Crystal record: Ga2B2As2PSb (P2)

This crystal was modelled from Ga2Al2As3Sb (Cmm2; itself made from AlAs by substitution) by replacing 33.3% of the As by P in an ordered pattern, then replacing Al by B.

r2SCAN: meta-GGA DFT (our DFT code), gave the structure
HSE06: hybrid DFT (our DFT code), relaxed for itself
PBEsol: plane-wave DFT (our DFT code), relaxed for itself

Computing times, on virtual CPUs of a shared AMD EPYC server
Method | k-points | One run
r2SCAN (our DFT code) | 5×5×5 | 66 s on 1 CPU
PBEsol (our DFT code) | 5×5×5 | 34 s on 1 CPU
r2SCAN+SOC (our DFT code) | 5×5×5 | 91 s on 1 CPU
HSE06 (our DFT code) | 3×3×3 | 51 s on 1 CPU
TPSSh (VASP) | 3×3×3 | not given
One run is the wall time to compute the 8-atom cell from scratch, at fixed geometry with those k-points, plus any analysis of its bands, orbitals and charges, which differs between methods. Semilocal runs correct the energies, forces and stresses of HSE06 (our DFT code) and TPSSh (VASP) for a coarse k-mesh, and a single run's time leaves them out.

Spin-orbit coupling is left out of the properties listed below, though the crystal holds Sb. The formation energy's elemental references include orthorhombic P. The HSE06 k-mesh is coarse, which can put its gap about 0.1 eV off.

The crystal is monoclinic (P2). Its primitive cell in fractional coordinates:
a, b, c = 5.221, 5.238, 5.43 Å; α, β, γ = 90°, 90°, 90.71°
B 0.7492 0.2647 0.9882
B 0.2508 0.7353 0.9882
Ga 0.7452 0.7337 0.5155
Ga 0.2548 0.2663 0.5155
P 0 0.5 0.787
As 0.5 0.5 0.207
As 0.5 0 0.7816
Sb 0 0 0.2171

Method | Band gap (eV) | Formation energy (eV/atom) | Volume per atom (Å³) | Bulk modulus (GPa)
r2SCAN | 0.14 | −0.006 | 18.56 | n/a
HSE06 | 0.50 | −0.003 | 18.52 | n/a
PBEsol | 0.00 | 0.070 | 18.31 | 92

The r2SCAN gap is so narrow that the bands may be crossed or inverted. The machine-learned potential SevenNet-l3i5 has no result, as it relaxes the crystal to another structure.

At 0 K, r2SCAN finds no imaginary vibration at the zone centre.